Relaxed structures: H4NI

Sheets with different numbers of (001) layers were taken from layered H4NI, stacked as in the bulk. Each sheet stands free in vacuum, and its atoms and in-plane lattice relaxed.

H4NI (P4/nmm), relaxed in HSE06+D3 (VASP):
{"group": "P4/nmm", "origin": 2, "cell": {"a": 6.124, "c": 4.415}, "sites": [["H", "8i", 0.1121, 0.75, 0.1343], ["I", "2c", 0.25, 0.25, 0.5575], ["N", "2a", 0.25, 0.75, 0]]}

H4NI (P4/nmm), relaxed in rVV10 (our DFT code):
{"group": "P4/nmm", "origin": 2, "cell": {"a": 6.101, "c": 4.363}, "sites": [["H", "8i", 0.1101, 0.75, 0.1377], ["I", "2c", 0.25, 0.25, 0.5376], ["N", "2a", 0.25, 0.75, 0]]}

H4NI (P4/nmm), relaxed in BEEF-vdW (VASP):
{"group": "P4/nmm", "origin": 2, "cell": {"a": 6.3, "c": 4.614}, "sites": [["H", "8i", 0.1158, 0.75, 0.1285], ["I", "2c", 0.25, 0.25, 0.5804], ["N", "2a", 0.25, 0.75, 0]]}

H4NI (P4/nmm), relaxed in LDA (GPAW):
{"group": "P4/nmm", "origin": 2, "cell": {"a": 5.901, "c": 4.221}, "sites": [["H", "8i", 0.1042, 0.75, 0.1435], ["I", "2c", 0.25, 0.25, 0.5314], ["N", "2a", 0.25, 0.75, 0]]}

A sheet of H4NI (P4/nmm), 1 layer, relaxed in HSE06+D3 (VASP) (doubtful: two programs disagree under rVV10):
12
Lattice="6.2857 0 0 0 6.2857 0 0 0 17.0354" pbc="T T F"
I 0 3.143 6.837
H 0 0.851 7.93
H 2.292 3.143 7.93
H 3.994 3.143 7.93
H 0 5.434 7.93
N 0 0 8.518
N 3.143 3.143 8.518
H 0.851 0 9.105
H 5.434 0 9.105
H 3.143 2.292 9.105
H 3.143 3.994 9.105
I 3.143 0 10.199

A sheet of H4NI (P4/nmm), 1 layer, relaxed in rVV10 (our DFT code) (doubtful: two programs disagree under rVV10):
12
Lattice="6.3333 0 0 0 6.3333 0 0 0 17.0354" pbc="T T F"
I 0 3.167 6.844
H 0 0.862 7.925
H 2.305 3.167 7.925
H 4.028 3.167 7.925
H 0 5.472 7.925
N 0 0 8.518
N 3.167 3.167 8.518
H 0.862 0 9.11
H 5.472 0 9.11
H 3.167 2.305 9.11
H 3.167 4.028 9.11
I 3.167 0 10.192

A sheet of H4NI (P4/nmm), 1 layer, relaxed in r2SCAN+D3(BJ) (our DFT code) (doubtful: two programs disagree under rVV10):
12
Lattice="6.3722 0 0 0 6.3722 0 0 0 17.0354" pbc="T T F"
I 0 3.186 6.908
H 0 0.853 7.932
H 2.333 3.186 7.932
H 4.039 3.186 7.932
H 0 5.519 7.932
N 0 0 8.518
N 3.186 3.186 8.518
H 0.853 0 9.103
H 5.519 0 9.103
H 3.186 2.333 9.103
H 3.186 4.039 9.103
I 3.186 0 10.127

A sheet of H4NI (P4/nmm), 1 layer, relaxed in BEEF-vdW (VASP):
12
Lattice="6.383 0 0 0 6.383 0 0 0 17.0354" pbc="T T F"
I 0 3.192 6.799
H 0 0.85 7.929
H 2.341 3.192 7.929
H 4.042 3.192 7.929
H 0 5.533 7.929
N 0 0 8.518
N 3.192 3.192 8.518
H 0.85 0 9.107
H 5.533 0 9.107
H 3.192 2.341 9.107
H 3.192 4.042 9.107
I 3.192 0 10.236

A sheet of H4NI (P4/nmm), 1 layer, relaxed in LDA (GPAW):
12
Lattice="6.0703 0 0 0 6.0703 0 0 0 17.0354" pbc="T T F"
I 0 3.035 6.805
H 0 0.869 7.919
H 2.166 3.035 7.919
H 3.904 3.035 7.919
H 0 5.201 7.919
N 0 0 8.518
N 3.035 3.035 8.518
H 0.869 0 9.116
H 5.201 0 9.116
H 3.035 2.166 9.116
H 3.035 3.904 9.116
I 3.035 0 10.23

A sheet of H4NI (P4/nmm), 2 layers, relaxed in HSE06+D3 (VASP) (doubtful: two programs disagree under rVV10):
24
Lattice="6.1515 0 0 0 6.1515 0 0 0 21.4015" pbc="T T F"
I 0 3.076 6.613
H 0 0.853 7.843
H 2.222 3.076 7.843
H 3.929 3.076 7.843
H 0 5.298 7.843
N 0 0 8.431
N 3.076 3.076 8.431
H 0.842 0 9.027
H 5.31 0 9.027
H 3.076 2.234 9.027
H 3.076 3.918 9.027
I 3.076 0 10.288
I 0 3.076 11.114
H 0 0.842 12.375
H 2.234 3.076 12.375
H 3.918 3.076 12.375
H 0 5.31 12.375
N 0 0 12.971
N 3.076 3.076 12.971
H 0.853 0 13.559
H 5.298 0 13.559
H 3.076 2.222 13.559
H 3.076 3.929 13.559
I 3.076 0 14.789

A sheet of H4NI (P4/nmm), 2 layers, relaxed in rVV10 (our DFT code) (doubtful: two programs disagree under rVV10):
24
Lattice="6.149 0 0 0 6.149 0 0 0 21.4015" pbc="T T F"
I 0 3.075 6.613
H 0 0.863 7.866
H 2.211 3.075 7.866
H 3.938 3.075 7.866
H 0 5.286 7.866
N 0 0 8.461
N 3.075 3.075 8.461
H 0.851 0 9.064
H 5.298 0 9.064
H 3.075 2.224 9.064
H 3.075 3.925 9.064
I 3.075 0 10.368
I 0 3.075 11.033
H 0 0.851 12.337
H 2.224 3.075 12.337
H 3.925 3.075 12.337
H 0 5.298 12.337
N 0 0 12.941
N 3.075 3.075 12.941
H 0.863 0 13.536
H 5.286 0 13.536
H 3.075 2.211 13.536
H 3.075 3.938 13.536
I 3.075 0 14.789

A sheet of H4NI (P4/nmm), 2 layers, relaxed in r2SCAN+D3(BJ) (our DFT code) (doubtful: two programs disagree under rVV10):
24
Lattice="6.1339 0 0 0 6.1339 0 0 0 21.4015" pbc="T T F"
I 0 3.067 6.636
H 0 0.854 7.889
H 2.212 3.067 7.889
H 3.921 3.067 7.889
H 0 5.279 7.889
N 0 0 8.477
N 3.067 3.067 8.477
H 0.841 0 9.075
H 5.293 0 9.075
H 3.067 2.226 9.075
H 3.067 3.908 9.075
I 3.067 0 10.375
I 0 3.067 11.027
H 0 0.841 12.326
H 2.226 3.067 12.326
H 3.908 3.067 12.326
H 0 5.293 12.326
N 0 0 12.924
N 3.067 3.067 12.924
H 0.854 0 13.512
H 5.279 0 13.512
H 3.067 2.212 13.512
H 3.067 3.921 13.512
I 3.067 0 14.766

A sheet of H4NI (P4/nmm), 2 layers, relaxed in BEEF-vdW (VASP):
24
Lattice="6.33 0 0 0 6.33 0 0 0 21.4015" pbc="T T F"
I 0 3.165 6.488
H 0 0.852 7.696
H 2.313 3.165 7.696
H 4.017 3.165 7.696
H 0 5.478 7.696
N 0 0 8.285
N 3.165 3.165 8.285
H 0.845 0 8.878
H 5.485 0 8.878
H 3.165 2.32 8.878
H 3.165 4.01 8.878
I 3.165 0 10.106
I 0 3.165 11.296
H 0 0.845 12.523
H 2.32 3.165 12.523
H 4.01 3.165 12.523
H 0 5.485 12.523
N 0 0 13.117
N 3.165 3.165 13.117
H 0.852 0 13.706
H 5.478 0 13.706
H 3.165 2.313 13.706
H 3.165 4.017 13.706
I 3.165 0 14.914

A sheet of H4NI (P4/nmm), 2 layers, relaxed in LDA (GPAW):
24
Lattice="5.9198 0 0 0 5.9198 0 0 0 21.4015" pbc="T T F"
I 0 2.96 6.698
H 0 0.872 7.951
H 2.088 2.96 7.951
H 3.832 2.96 7.951
H 0 5.048 7.951
N 0 0 8.55
N 2.96 2.96 8.55
H 0.856 0 9.161
H 5.064 0 9.161
H 2.96 2.104 9.161
H 2.96 3.815 9.161
I 2.96 0 10.464
I 0 2.96 10.938
H 0 0.856 12.24
H 2.104 2.96 12.24
H 3.815 2.96 12.24
H 0 5.064 12.24
N 0 0 12.851
N 2.96 2.96 12.851
H 0.872 0 13.451
H 5.048 0 13.451
H 2.96 2.088 13.451
H 2.96 3.832 13.451
I 2.96 0 14.703
